Relaxed structures: Hf3TaNb2C6

One point defect at a time was put into Hf3TaNb2C6: Hf vacancy (site 1 of 2); Hf vacancy (site 2 of 2); O interstitial. The perfect cell has 36 atoms. Its lattice was held, and the atoms relaxed.

A neutral Hf vacancy (site 1 of 2) in Hf3TaNb2C6 (P-3m1), 36-atom cell, relaxed in PBE (Quantum ESPRESSO):
{"group": "P31m", "cell": {"a": 5.577, "c": 15.838}, "sites": [["C", "1a", 0, 0, 0.0799], ["C", "1a", 0, 0, 0.5865], ["C", "2b", "1/3", "2/3", 0.0803], ["C", "2b", "1/3", "2/3", 0.5858], ["C", "3c", 0, 0.3329, 0.2521], ["C", "3c", 0, 0.3425, 0.7447], ["C", "3c", 0, 0.6578, 0.9232], ["C", "3c", 0, 0.6672, 0.4145], ["Hf", "2b", "1/3", "2/3", 0.833], ["Hf", "3c", 0, 0.3347, 0.5007], ["Hf", "3c", 0, 0.6653, 0.1661], ["Nb", "1a", 0, 0, 0.3333], ["Nb", "2b", "1/3", "2/3", 0.3333], ["Nb", "3c", 0, 0.6733, 0.6697], ["Ta", "3c", 0, 0.3265, 0.9966]]}

A neutral Hf vacancy (site 2 of 2) in Hf3TaNb2C6 (P-3m1), 36-atom cell, relaxed in PBE (Quantum ESPRESSO):
{"group": "P-31m", "cell": {"a": 5.577, "c": 15.838}, "sites": [["C", "2e", 0, 0, 0.2528], ["C", "4h", "1/3", "2/3", 0.2523], ["C", "6k", 0, 0.3329, 0.9197], ["C", "6k", 0, 0.3423, 0.411], ["Hf", "2d", "1/3", "2/3", 0.5], ["Hf", "6k", 0, 0.3345, 0.1677], ["Nb", "6k", 0, 0.3263, 0.6634], ["Ta", "1a", 0, 0, 0], ["Ta", "2c", "1/3", "2/3", 0]]}

A neutral O interstitial in Hf3TaNb2C6 (P-3m1), 36-atom cell, relaxed in PBE (Quantum ESPRESSO):
{"group": "P31m", "cell": {"a": 5.577, "c": 15.838}, "sites": [["C", "1a", 0, 0, 0.2705], ["C", "1a", 0, 0, 0.7454], ["C", "2b", "1/3", "2/3", 0.2522], ["C", "2b", "1/3", "2/3", 0.7458], ["C", "3c", 0, 0.3327, 0.4172], ["C", "3c", 0, 0.3344, 0.9157], ["C", "3c", 0, 0.666, 0.0733], ["C", "3c", 0, 0.6667, 0.5867], ["Hf", "1a", 0, 0, 0.501], ["Hf", "2b", "1/3", "2/3", 0.5019], ["Hf", "3c", 0, 0.3619, 0.1623], ["Hf", "3c", 0, 0.6664, 0.83], ["Nb", "3c", 0, 0.3338, 0.666], ["Nb", "3c", 0, 0.6582, 0.3383], ["O", "1a", 0, 0, 0.1838], ["Ta", "1a", 0, 0, 0.9937], ["Ta", "2b", "1/3", "2/3", 0.9949]]}
